Computed properties of Cu3BiTe4 (I4/mmm)

This crystal was built from In3BiTe4 (I4/mmm) by replacing In by Cu.

Structure relaxed by r2SCAN in our DFT code. Relaxed separately: the hybrid HSE06 (our DFT code), PBEsol (our DFT code) and the machine-learned potential PET-OMat-S.

Computing times, on virtual CPUs of a shared AMD EPYC server
Method | k-points | One run
r2SCAN (our DFT code) | 8×8×8 | 85 s on 1 CPU
PBEsol (our DFT code) | 8×8×8 | 59 s on 1 CPU
mBEEF (VASP) | 8×8×8 | not given
r2SCAN+SOC (our DFT code) | 8×8×8 | 1.7 min on 2 CPUs
HSE06 (our DFT code) | 7×7×7 | 45 s on 12 CPUs
PET-OMat-S | n/a | under 1 s on 1 CPU
One run is the wall time to compute the 8-atom cell from scratch, at fixed geometry with those k-points, plus any analysis of its bands, orbitals and charges, which differs between methods.

A machine-learned potential finds that this structure, once disturbed, distorts and gains at least 89 meV per atom. HSE06 tends to make a metal's bands too wide and its moments too large, so a GGA is often nearer to measurement. The density of states is a broadened average over interpolated bands, and can be 20% or more from the value at the Fermi level itself.

Property | Method and value
Formation energy (eV/atom) | r2SCAN gives 0.106, HSE06 gives 0.053, PBEsol gives 0.128, PET-OMat-S gives 0.100
Volume per atom (Å³) | r2SCAN gives 24.41, HSE06 gives 24.35, PBEsol gives 23.42, PET-OMat-S gives 24.60
Bulk modulus (GPa) | PBEsol gives 69, PET-OMat-S gives 62
Density of states at E_F (states/eV per atom) | r2SCAN gives 0.57, HSE06 gives 0.53, PBEsol gives 0.55
Shear modulus (GPa) | PBEsol gives 24, PET-OMat-S gives 21
Debye temperature from elasticity (K) | PBEsol gives 202, PET-OMat-S gives 192

It has no band gap in r2SCAN, and the states at the Fermi level are mainly Te p and Cu d. It has none in HSE06 either.

At 0 K, r2SCAN finds it unstable, with imaginary vibration at the zone centre (down to 38i cm⁻¹). In r2SCAN it is unstable against its elements.

data_Cu3BiTe4
_symmetry_space_group_name_H-M 'I4/mmm'
_symmetry_Int_Tables_number 139
_cell_length_a 5.886
_cell_length_b 5.886
_cell_length_c 11.273
_cell_angle_alpha 90
_cell_angle_beta 90
_cell_angle_gamma 90
loop_
_atom_site_label
_atom_site_fract_x
_atom_site_fract_y
_atom_site_fract_z
Cu1 0 0 0.5
Cu2 0 0.5 0.25
Te1 0 0.5 0
Te2 0 0 0.2686
Bi1 0 0 0